Relaxed structures: HfNb2Ge

The outermost plane of Nb on both faces of a (001) film of HfNb2Ge was replaced by V, Zr or Ta. The film has 16 atoms in its cell. They relaxed, at the in-plane lattice that an earlier step gave it.

A (001) film of HfNb2Ge, about 8 Å thick (on the ordered crystal's own axes), relaxed in PBEsol:
16
Lattice="9.9729 0 0 -0.6406 3.5168 0 0 0 19.0889" pbc="T T F"
Ge 6.554 1.194 6.42
Nb 8.339 3.336 6.424
Nb 0.959 1.992 6.505
Hf 3.816 0.695 6.781
Nb 8.453 1.54 8.407
Nb 1.172 0.214 8.508
Hf 5.529 2.824 8.497
Ge 2.799 2.327 8.666
Ge 6.534 1.19 10.423
Hf 3.803 0.693 10.592
Nb 8.16 3.303 10.581
Nb 0.879 1.977 10.682
Hf 5.517 2.822 12.308
Nb 8.373 1.525 12.584
Nb 0.993 0.181 12.665
Ge 2.778 2.323 12.669

A (001) film of HfNb2Ge, about 8 Å thick (on the ordered crystal's own axes), relaxed in r2SCAN:
16
Lattice="9.9729 0 0 -0.6406 3.5168 0 0 0 19.0889" pbc="T T F"
Ge 6.529 1.189 6.4
Nb 0.954 1.991 6.443
Nb 8.314 3.331 6.374
Hf 3.808 0.694 6.732
Nb 8.445 1.538 8.388
Nb 1.165 0.212 8.479
Hf 5.536 2.825 8.502
Ge 2.798 2.326 8.64
Ge 6.534 1.19 10.449
Hf 3.796 0.692 10.587
Nb 8.167 3.305 10.61
Nb 0.887 1.978 10.7
Hf 5.525 2.823 12.357
Nb 8.378 1.526 12.646
Nb 1.019 0.186 12.715
Ge 2.803 2.327 12.689

A (001) film of HfNb2Ge, about 8 Å thick (on the ordered crystal's own axes), with V for the outermost Nb, relaxed in PBEsol:
16
Lattice="9.9729 0 0 -0.6406 3.5168 0 0 0 19.2473" pbc="T T F"
Ge 6.6 1.202 6.527
V 8.341 3.336 6.707
V 0.911 1.983 6.811
Hf 3.845 0.701 6.863
Nb 8.446 1.539 8.493
Nb 1.167 0.213 8.578
Hf 5.526 2.823 8.599
Ge 2.8 2.327 8.721
Ge 6.533 1.19 10.526
Hf 3.806 0.693 10.649
Nb 8.166 3.304 10.67
Nb 0.886 1.978 10.755
V 8.422 1.534 12.436
Hf 5.487 2.816 12.384
V 0.992 0.181 12.54
Ge 2.732 2.314 12.72

A (001) film of HfNb2Ge, about 8 Å thick (on the ordered crystal's own axes), with V for the outermost Nb, relaxed in r2SCAN:
16
Lattice="9.9729 0 0 -0.6406 3.5168 0 0 0 19.2473" pbc="T T F"
Ge 6.573 1.197 6.5
V 8.307 3.33 6.665
Hf 3.815 0.695 6.813
V 0.954 1.991 6.758
Nb 8.438 1.537 8.464
Nb 1.165 0.212 8.552
Hf 5.535 2.825 8.587
Ge 2.804 2.328 8.713
Ge 6.528 1.189 10.534
Hf 3.798 0.692 10.66
Nb 8.167 3.305 10.695
Nb 0.894 1.98 10.783
Hf 5.517 2.822 12.434
V 8.378 1.526 12.49
V 1.025 0.187 12.582
Ge 2.759 2.319 12.748

A (001) film of HfNb2Ge, about 8 Å thick (on the ordered crystal's own axes), with Zr for the outermost Nb, relaxed in PBEsol:
16
Lattice="9.9729 0 0 -0.6406 3.5168 0 0 0 19.2473" pbc="T T F"
Zr 1.104 2.018 6.375
Zr 8.251 3.32 6.36
Ge 6.528 1.189 6.61
Hf 3.895 0.71 6.877
Nb 1.156 0.211 8.569
Nb 8.464 1.542 8.563
Hf 5.528 2.824 8.619
Ge 2.781 2.323 8.713
Ge 6.552 1.193 10.535
Hf 3.804 0.693 10.628
Nb 0.868 1.975 10.685
Nb 8.177 3.306 10.678
Hf 5.437 2.807 12.371
Ge 2.804 2.328 12.637
Zr 1.082 0.197 12.887
Zr 8.228 1.499 12.872

A (001) film of HfNb2Ge, about 8 Å thick (on the ordered crystal's own axes), with Zr for the outermost Nb, relaxed in r2SCAN:
16
Lattice="9.9729 0 0 -0.6406 3.5168 0 0 0 19.2473" pbc="T T F"
Zr 1.113 2.019 6.265
Zr 8.229 3.316 6.283
Ge 6.523 1.188 6.593
Hf 3.9 0.71 6.826
Nb 1.136 0.207 8.535
Nb 8.476 1.544 8.555
Hf 5.541 2.826 8.622
Ge 2.77 2.321 8.683
Hf 3.792 0.691 10.625
Ge 6.562 1.195 10.565
Nb 0.857 1.973 10.692
Nb 8.196 3.31 10.712
Hf 5.432 2.806 12.422
Ge 2.809 2.328 12.655
Zr 1.103 0.201 12.965
Zr 8.22 1.497 12.982

A (001) film of HfNb2Ge, about 8 Å thick (on the ordered crystal's own axes), with Ta for the outermost Nb, relaxed in PBEsol:
16
Lattice="9.9729 0 0 -0.6406 3.5168 0 0 0 19.2473" pbc="T T F"
Ge 6.55 1.193 6.497
Ta 8.352 3.338 6.501
Ta 0.935 1.987 6.571
Hf 3.811 0.694 6.838
Nb 8.448 1.539 8.489
Nb 1.165 0.212 8.576
Hf 5.53 2.824 8.584
Ge 2.799 2.327 8.734
Ge 6.534 1.19 10.514
Hf 3.802 0.693 10.663
Nb 8.167 3.304 10.672
Nb 0.885 1.978 10.759
Hf 5.521 2.823 12.409
Ta 0.98 0.179 12.746
Ta 8.397 1.53 12.676
Ge 2.782 2.324 12.75

A (001) film of HfNb2Ge, about 8 Å thick (on the ordered crystal's own axes), with Ta for the outermost Nb, relaxed in r2SCAN:
16
Lattice="9.9729 0 0 -0.6406 3.5168 0 0 0 19.2473" pbc="T T F"
Ge 6.536 1.191 6.481
Ta 0.934 1.987 6.513
Ta 8.333 3.335 6.455
Hf 3.801 0.692 6.781
Nb 8.447 1.539 8.474
Nb 1.158 0.211 8.551
Hf 5.542 2.826 8.586
Ge 2.799 2.327 8.704
Ge 6.533 1.19 10.543
Hf 3.79 0.69 10.661
Nb 8.174 3.306 10.696
Nb 0.886 1.978 10.774
Hf 5.531 2.824 12.467
Ta 8.398 1.53 12.734
Ta 1 0.182 12.793
Ge 2.796 2.326 12.767
